Li2PbSiO4 (P3121)

Li2PbSiO4 was modelled from Li2SrSiO4 (P3121) by replacing Sr by Pb.

The geometry is from PBEsol (VASP, 520 eV cutoff) under symmetry constraints. Single-point runs followed with the hybrid PBE0@PBE (GPAW). Values from the machine-learned potential MACE-MPA-0 follow a separate relaxation.

Computing times, on virtual CPUs of a shared server
Method | k-points | One run
PBEsol (VASP) | 5×5×2 | not given
revTPSS (VASP) | 5×5×2 | not given
PBE0@PBE (GPAW) | 3×3×1 | 3.1 min on 4 CPUs
MACE-MPA-0 | n/a | 1 s on 1 CPU
One run is the wall time to compute the 24-atom cell from scratch, at fixed geometry with those k-points, plus any analysis of its bands, orbitals and charges, which differs between methods.

The PBE0@PBE k-mesh misses a band edge, which was reached by a step of 0.37 eV along the PBEsol bands. Spin-orbit coupling is left out of the properties listed below, though the crystal holds Pb.

data_Li2PbSiO4
_symmetry_space_group_name_H-M 'P3121'
_symmetry_Int_Tables_number 152
_cell_length_a 5.06
_cell_length_b 5.06
_cell_length_c 12.537
_cell_angle_alpha 90
_cell_angle_beta 90
_cell_angle_gamma 120
loop_
_atom_site_label
_atom_site_fract_x
_atom_site_fract_y
_atom_site_fract_z
Li1 0.41 0.0737 0.0795
O1 0.4837 0.0387 0.4399
O2 0.7597 0.0681 0.0023
Si1 0.2757 0 0.3333
Pb1 0 0.423 0.1667

Si has 4 O at 1.65 to 1.66 Å.

Property | Method and value
Band gap (eV) | PBEsol gives 2.98, PBE0@PBE gives 4.83
Formation energy (eV/atom) | PBEsol gives −2.238, MACE-MPA-0 gives −2.283
Volume per atom (Å³) | PBEsol gives 11.58, MACE-MPA-0 gives 12.14
Harmonic-mean electron mass (m_e) | PBEsol gives 0.930
Harmonic-mean hole mass (m_e) | PBEsol gives 1.09

In PBEsol the gap is indirect; the valence edge is mainly O p and Pb s.

At 0 K, MACE-MPA-0 finds it unstable, with imaginary vibration at the zone centre (down to 38i cm⁻¹).